Relaxed structures: In7As4Sb3

In In7As4Sb3, one In atom in 14 (site 2 of 4) was replaced by Ga, Cd or Sn. All runs used one cell of 28 atoms, in which the atoms and the lattice relaxed.

In7As4Sb3 (P1), relaxed in r2SCAN:
28
Lattice="7.0319 -3.1564 -0.017 5.6019 3.1568 9.8533 -7.0308 -9.4667 0.015" pbc="T T T"
Sb 0.002 -11.72 -0.001
Sb 0.001 -5.409 0
In 4.838 -3.878 0.742
In -2.193 -7.033 0.758
As 2.815 -8.567 1.336
As 2.815 -2.255 1.337
In 0.701 -9.993 2.11
In 0.701 -3.682 2.111
As -1.42 -8.563 2.802
As 5.611 -5.408 2.786
In 3.578 -7.019 3.357
In 3.578 -0.707 3.358
Sb 1.417 -5.417 4.22
Sb 8.448 -2.261 4.204
In -0.716 -7.121 4.933
In 6.316 -3.966 4.917
Sb 4.188 -8.572 5.631
Sb 4.188 -2.261 5.632
In 2.023 -3.863 6.494
In 9.054 -0.708 6.478
As 7.026 -5.408 7.048
As 7.025 0.904 7.049
In 4.902 -6.837 7.74
In 4.901 -0.526 7.741
As 2.79 -5.41 8.515
As 9.822 -2.255 8.499
In 0.763 -7.032 9.109
In 7.794 -3.877 9.093

In7As4Sb3 (P1), relaxed in PBE:
28
Lattice="7.1185 -3.1953 -0.0193 5.6679 3.1957 9.9712 -7.1173 -9.5832 0.0172" pbc="T T T"
Sb 0.002 -11.865 -0.001
Sb 0.001 -5.476 0
In 4.897 -3.925 0.747
In -2.22 -7.119 0.766
As 2.85 -8.673 1.354
As 2.849 -2.284 1.355
In 0.708 -10.118 2.135
In 0.708 -3.729 2.136
As -1.437 -8.669 2.836
As 5.681 -5.475 2.818
In 3.622 -7.104 3.399
In 3.621 -0.715 3.4
Sb 1.434 -5.484 4.269
Sb 8.552 -2.29 4.251
In -0.726 -7.204 4.993
In 6.392 -4.01 4.975
Sb 4.238 -8.678 5.699
Sb 4.237 -2.289 5.7
In 2.045 -3.909 6.57
In 9.163 -0.715 6.551
As 7.11 -5.475 7.131
As 7.109 0.915 7.132
In 4.96 -6.924 7.833
In 4.96 -0.534 7.834
As 2.823 -5.478 8.615
As 9.94 -2.284 8.596
In 0.768 -7.117 9.221
In 7.886 -3.923 9.203

Ga substituting for In (site 2 of 4) in In7As4Sb3 (P1), 1 in 14, relaxed in r2SCAN:
28
Lattice="6.9979 -3.1407 -0.0177 5.5718 3.1365 9.8012 -6.9934 -9.4119 0.0171" pbc="T T T"
In -2.168 -6.954 0.726
In 4.79 -3.903 0.745
As 2.79 -8.439 1.218
As 2.8 -2.251 1.328
In 0.703 -9.902 2.042
In 0.703 -3.694 2.084
As -1.416 -8.49 2.769
As 5.598 -5.402 2.795
In 3.535 -6.982 3.326
In 3.564 -0.693 3.326
Sb 1.399 -5.373 4.229
Sb 8.418 -2.212 4.151
In -0.722 -7.085 4.916
In 6.319 -3.934 4.912
Sb 4.151 -8.525 5.614
Sb 4.172 -2.25 5.587
In 2.005 -3.806 6.49
In 8.996 -0.742 6.483
As 6.967 0.88 7.022
As 7.036 -5.285 7.118
In 4.903 -6.769 7.697
In 4.861 -0.565 7.727
As 2.777 -5.38 8.472
As 9.685 -2.355 8.498
In 0.756 -6.997 9.059
Ga 7.769 -3.863 9.053
Sb 5.55 -8.541 9.785
Sb 5.689 -2.324 9.768

Ga substituting for In (site 2 of 4) in In7As4Sb3 (P1), 1 in 14, relaxed in PBE:
28
Lattice="7.0823 -3.1811 -0.0219 5.6339 3.1782 9.9224 -7.077 -9.5314 0.0188" pbc="T T T"
In -2.195 -7.043 0.734
In 4.848 -3.951 0.75
As 2.823 -8.549 1.235
As 2.833 -2.28 1.345
In 0.71 -10.031 2.067
In 0.71 -3.742 2.11
As -1.433 -8.598 2.804
As 5.665 -5.47 2.826
In 3.577 -7.07 3.368
In 3.604 -0.702 3.37
Sb 8.518 -2.241 4.199
Sb 1.416 -5.441 4.279
In -0.733 -7.169 4.976
In 6.392 -3.979 4.969
Sb 4.2 -8.633 5.681
Sb 4.219 -2.277 5.657
In 2.026 -3.854 6.567
In 9.1 -0.748 6.555
As 7.047 0.892 7.105
As 7.115 -5.355 7.199
In 4.958 -6.858 7.792
In 4.917 -0.572 7.822
As 2.807 -5.448 8.574
As 9.8 -2.38 8.595
In 0.759 -7.084 9.172
Ga 7.857 -3.91 9.162
Sb 5.614 -8.648 9.905
Sb 5.751 -2.35 9.889

Cd substituting for In (site 2 of 4) in In7As4Sb3 (P1), 1 in 14, relaxed in r2SCAN:
28
Lattice="7.0237 -3.1388 -0.0091 5.6116 3.1507 9.8211 -7.0443 -9.4625 0.0204" pbc="T T T"
Sb -0.015 -11.683 0.022
In 4.834 -3.858 0.708
In -2.201 -6.992 0.776
As 2.785 -8.547 1.345
As 2.808 -2.249 1.338
In 0.718 -9.974 2.137
In 0.68 -3.683 2.078
As -1.429 -8.563 2.803
As 5.587 -5.387 2.763
In 3.577 -7.021 3.34
In 3.58 -0.706 3.36
Sb 1.416 -5.409 4.195
Sb 8.423 -2.272 4.218
In -0.711 -7.115 4.921
In 6.294 -3.986 4.918
Sb 4.177 -8.558 5.623
Sb 4.183 -2.253 5.64
In 1.995 -3.844 6.479
In 9.077 -0.705 6.473
As 6.994 -5.392 7.038
As 7.041 0.904 7.03
In 4.896 -6.815 7.719
In 4.903 -0.496 7.752
As 2.782 -5.391 8.497
As 9.804 -2.248 8.478
In 0.759 -7.015 9.089
Cd 7.811 -3.879 9.063
Sb 5.616 -2.274 9.807

Cd substituting for In (site 2 of 4) in In7As4Sb3 (P1), 1 in 14, relaxed in PBE:
28
Lattice="7.1147 -3.1892 -0.0184 5.6682 3.1945 9.9204 -7.1322 -9.6069 0.0343" pbc="T T T"
Sb -0.012 -11.868 0.024
In 4.895 -3.915 0.708
In -2.228 -7.1 0.789
As 2.82 -8.68 1.358
As 2.842 -2.289 1.353
In 0.684 -3.738 2.099
In 0.728 -10.126 2.161
As -1.449 -8.7 2.837
As 5.657 -5.474 2.787
In 3.62 -7.126 3.377
In 3.624 -0.717 3.398
Sb 1.427 -5.497 4.235
Sb 8.528 -2.313 4.249
In -0.724 -7.224 4.978
In 6.372 -4.045 4.969
Sb 4.227 -8.698 5.682
Sb 4.229 -2.296 5.703
In 2.012 -3.906 6.546
In 9.185 -0.714 6.529
As 7.077 -5.481 7.113
As 7.118 0.911 7.098
In 4.95 -6.923 7.801
In 4.954 -0.503 7.833
As 2.806 -5.482 8.584
As 9.91 -2.294 8.555
In 0.758 -7.127 9.194
Cd 7.897 -3.941 9.158
Sb 5.675 -2.319 9.906

Sn substituting for In (site 2 of 4) in In7As4Sb3 (P1), 1 in 14, relaxed in r2SCAN:
28
Lattice="7.0397 -3.1302 0.0133 5.6525 3.1348 9.8877 -7.0979 -9.5211 0.0557" pbc="T T T"
Sb -0.069 -11.746 0.063
In -2.224 -7.097 0.8
In 4.853 -3.867 0.794
As 2.774 -8.584 1.416
As 2.817 -2.247 1.356
In 0.649 -10.042 2.189
In 0.727 -3.696 2.155
As 5.617 -5.411 2.83
As -1.472 -8.602 2.868
In 3.585 -7.01 3.43
In 3.597 -0.709 3.384
Sb 8.461 -2.25 4.25
Sb 1.39 -5.439 4.277
In -0.737 -7.162 4.998
In 6.341 -3.967 4.965
Sb 4.162 -8.587 5.696
Sb 4.187 -2.284 5.66
In 9.102 -0.689 6.506
In 2.044 -3.903 6.557
As -0.04 -8.613 7.136
As 7.008 -5.436 7.119
In 4.886 -6.892 7.836
In 4.953 -0.558 7.75
As 2.769 -5.463 8.586
As 9.859 -2.245 8.55
In 0.747 -7.102 9.194
Sn 7.836 -3.909 9.174
Sb 5.601 -2.275 9.914

Sn substituting for In (site 2 of 4) in In7As4Sb3 (P1), 1 in 14, relaxed in PBE:
28
Lattice="7.122 -3.1645 0.0156 5.7245 3.1759 10.0162 -7.1846 -9.6337 0.0503" pbc="T T T"
Sb -0.05 -5.47 0.031
In -2.249 -7.181 0.798
In 4.907 -3.914 0.81
As 2.808 -8.676 1.429
As 2.849 -2.271 1.378
In 0.65 -10.156 2.2
In 0.738 -3.74 2.188
As -1.491 -8.697 2.899
As 5.684 -5.473 2.875
In 3.643 -0.712 3.427
In 3.623 -7.089 3.479
Sb 1.404 -5.499 4.335
Sb 8.566 -2.262 4.298
In 6.422 -3.998 5.027
In -0.746 -7.244 5.059
Sb 4.237 -2.304 5.729
Sb 4.208 -8.688 5.773
In 2.075 -3.945 6.638
In 9.207 -0.699 6.594
As -0.043 -8.712 7.225
As 7.097 -5.49 7.209
In 5.017 -0.572 7.849
In 4.949 -6.97 7.933
As 2.804 -5.525 8.69
As 9.978 -2.274 8.666
In 0.758 -7.185 9.309
Sn 7.927 -3.948 9.293
Sb 5.648 -8.711 10.073
